Relaxed structures: Li3P

In Li3P, every P atom was replaced by As or Sb. Each began in the structure of Li3P, and the atoms and the lattice relaxed within its symmetry.

Li3As (P63/mmc), held on the lattice of Li3P, relaxed in PBEsol (GPAW) (doubtful):
{"group": "P6_3/mmc", "cell": {"a": 4.23, "c": 7.557}, "sites": [["As", "2c", "1/3", "2/3", 0.25], ["Li", "2b", 0, 0, 0.25], ["Li", "4f", "1/3", "2/3", 0.5853]]}
